Fe5Ge2Si (Pbam)

The starting structure is that of Rh5Si3 (Pbam), with Rh replaced by Fe, and the Si on one of its sites replaced by Ge.

VASP relaxed the atoms and the lattice in PBE, with PBE PAW potentials (Si, Fe_pv, Ge_d), a 520 eV cutoff, Gaussian smearing of 0.1 eV and 5×3×7 k-points along the computed cell's own vectors. The spins are collinear and spin–orbit coupling is left out, so no moment has an orbital part. An atom's moment is the part within a sphere round it, so the atoms' moments needn't add up to the cell's. In a test, such moments on V to Ni lay typically 0.2 to 0.4 μB from measured ordered moments. In a test, a search of spin orders like the one below ended with antiparallel spins for three in four known antiferromagnets, and with parallel ones for seven in eight ferromagnets.

Computing times, on virtual CPUs of a shared Intel Xeon server
Method | k-points | Work | Runs | Total CPU time
PBE (VASP) | 5×3×7 | 1 cell of 16 atoms, relaxed | 5 | 13 h
A total includes any relaxation, mostly from another method's geometry, and further runs for band edges, spin states, other properties or references, whose cells and meshes can differ.

The PBE formation energy is against the pure elements, each relaxed by the same method, and has no fitted corrections. In a test on known compounds, such values lay typically 0.05 eV per atom from measured enthalpies, and over 0.18 in one case of ten. It doesn't show whether the crystal is stable against other compounds.

Net spin moment of the 16-atom cell: PBE gives 10.26 μB
Formation energy: PBE gives −0.116 eV/atom
Volume: PBE gives 11.62 Å³ per atom

In PBE the state given has parallel spins, and no gap or one of under 0.1 eV. Its spins started with sizes of 3 μB on Fe. The crystal was first relaxed from a start with parallel spins, and two other patterns of signs were then tried at that geometry. The first state is the one given. The nearest other had antiparallel spins that cancel, and lay 69 meV per atom of Fe above it. An order that wasn't tried may lie lower. The relaxation kept the symmetry of the atoms and their starting spins. Any distortions of under 0.02 Å were then averaged out.

The crystal is orthorhombic (Pbam). Its 16-atom cell in POSCAR format:
Fe5Ge2Si
1.0
4.9311 0 0
0 9.6802 0
0 0 3.8937
Si Fe Ge
2 10 4
Direct
0.5 0.5 0
0 0 0
0.3299 0.3949 0.5
0.6701 0.6051 0.5
0.8299 0.1051 0.5
0.1701 0.8949 0.5
0.4069 0.7489 0
0.5931 0.2511 0
0.9069 0.7511 0
0.0931 0.2489 0
0.5 0 0
0 0.5 0
0.1623 0.6397 0.5
0.8377 0.3603 0.5
0.6623 0.8603 0.5
0.3377 0.1397 0.5

Spin moments in μB, in the same order of atoms:
PBE: −0.02 −0.02 −0.01 −0.01 −0.01 −0.01 1.91 1.91 1.91 1.91 1.55 1.55 −0.06 −0.06 −0.06 −0.06